Relaxed structures: Sr2HfO4

One point defect at a time was put into Sr2HfO4: O vacancy (site 3 of 3); Hf-on-Sr antisite. The perfect cell has 28 atoms. Its lattice was held, and the atoms relaxed.

Sr2HfO4 (P42/ncm), relaxed in PBEsol (VASP):
{"group": "P4_2/ncm", "origin": 2, "cell": {"a": 5.792, "c": 12.489}, "sites": [["Hf", "4c", 0, 0, 0.5], ["O", "4a", 0.25, 0.75, 0], ["O", "4e", 0.25, 0.25, 0.473], ["O", "8i", 0.0457, 0.0457, 0.6636], ["Sr", "8i", 0.0145, 0.0145, 0.1481]]}

A neutral O vacancy (site 3 of 3) in Sr2HfO4 (P42/ncm), 28-atom cell, relaxed in PBEsol (VASP):
{"group": "C222", "cell": {"a": 8.192, "b": 8.192, "c": 12.489}, "sites": [["Hf", "4f", 0.2463, 0.5, 0.5], ["Hf", "4g", 0, 0.2495, 0], ["O", "2a", 0, 0, 0], ["O", "2b", 0, 0.5, 0], ["O", "2d", 0, 0, 0.5], ["O", "4k", 0.25, 0.25, 0.0277], ["O", "4k", 0.25, 0.25, 0.5248], ["O", "8l", 0.0468, 0.2495, 0.8368], ["O", "8l", 0.2447, 0.4572, 0.3375], ["Sr", "8l", 0.0138, 0.2453, 0.3512], ["Sr", "8l", 0.2484, 0.4851, 0.8519]]}

A neutral Hf-on-Sr antisite in Sr2HfO4 (P42/ncm), 28-atom cell, relaxed in PBEsol (VASP):
28
Lattice="5.7925 0 0 0 5.7925 0 0 0 12.4891" pbc="T T T"
O 1.756 0.9 1.042
O 3.08 3.854 1.149
Hf 1.268 4.734 1.206
Sr 4.362 1.448 1.262
O 0.493 3.194 2.641
O 0.047 0.083 2.948
Hf 4.323 4.267 2.901
Hf 1.576 1.484 3.127
O 2.824 5.587 3.282
O 3.358 2.496 3.356
Sr 1.359 4.282 4.932
Sr 4.494 1.167 5.017
O 4.697 4.386 5.046
O 1.181 1.632 5.117
O 4.027 1.574 7.367
O 1.723 4.583 7.389
Sr 4.273 4.226 7.504
Sr 1.528 1.427 7.553
O 0.113 2.844 9.176
O 5.586 5.702 9.282
Hf 4.31 1.498 9.434
Hf 1.408 4.438 9.418
O 2.95 3.093 9.568
O 2.688 0.246 9.697
Sr 1.356 1.68 11.29
O 4.636 1.735 11.433
Sr 4.291 4.313 11.488
O 1.158 4.378 11.634
